Relaxed structures: TiO2

In strained TiO2, one Ti atom in 8 was replaced by V, In or Bi. All runs used one cell of 24 atoms, in which the atoms and the lattice normal to the strained plane relaxed.

TiO2 (Pnnm), under -1.2% of biaxial strain in the (100) plane, relaxed in PBEsol (VASP):
{"group": "Pnnm", "cell": {"a": 4.539, "b": 4.664, "c": 2.907}, "sites": [["O", "4g", 0.2026, 0.1898, 0], ["Ti", "2b", 0, 0, 0.5]]}

V substituting for Ti in TiO2 (Pnnm), under -1.2% of biaxial strain in the (100) plane, 1 in 8, spin-polarized, relaxed in PBEsol (VASP):
{"group": "C2/m", "cell": {"a": 9.078, "b": 11.629, "c": 6.485, "beta": 134.3}, "sites": [["O", "4i", 0.0049, 0.5, 0.8058], ["O", "4i", 0.0056, 0, 0.8092], ["O", "8j", 0.0053, 0.2503, 0.809], ["O", "8j", 0.1947, 0.3789, 0.6894], ["O", "8j", 0.1956, 0.1258, 0.6902], ["Ti", "2c", 0, 0, 0.5], ["Ti", "4g", 0, 0.1246, 0], ["Ti", "4g", 0, 0.3753, 0], ["Ti", "4h", 0, 0.2511, 0.5], ["V", "2d", 0, 0.5, 0.5]]}

In substituting for Ti in TiO2 (Pnnm), under -1.2% of biaxial strain in the (100) plane, 1 in 8, relaxed in PBEsol (VASP):
{"group": "C2/m", "cell": {"a": 9.078, "b": 11.629, "c": 6.578, "beta": 133.53}, "sites": [["In", "2c", 0, 0, 0.5], ["O", "4i", 0.186, 0.5, 0.1733], ["O", "4i", 0.195, 0, 0.1892], ["O", "8j", 0.006, 0.1395, 0.2968], ["O", "8j", 0.008, 0.3775, 0.3115], ["O", "8j", 0.1987, 0.2517, 0.1924], ["Ti", "2d", 0, 0.5, 0.5], ["Ti", "4g", 0, 0.1258, 0], ["Ti", "4g", 0, 0.3757, 0], ["Ti", "4h", 0, 0.253, 0.5]]}

Bi substituting for Ti in TiO2 (Pnnm), under -1.2% of biaxial strain in the (100) plane, 1 in 8, relaxed in PBEsol (VASP):
{"group": "C2/m", "cell": {"a": 9.078, "b": 11.629, "c": 6.622, "beta": 133.18}, "sites": [["Bi", "2c", 0, 0, 0.5], ["O", "4i", 0.181, 0.5, 0.16], ["O", "4i", 0.1932, 0, 0.1795], ["O", "8j", 0.0157, 0.3788, 0.3194], ["O", "8j", 0.0161, 0.1429, 0.3065], ["O", "8j", 0.1977, 0.2519, 0.183], ["Ti", "2d", 0, 0.5, 0.5], ["Ti", "4g", 0, 0.1253, 0], ["Ti", "4g", 0, 0.3705, 0], ["Ti", "4h", 0, 0.2582, 0.5]]}
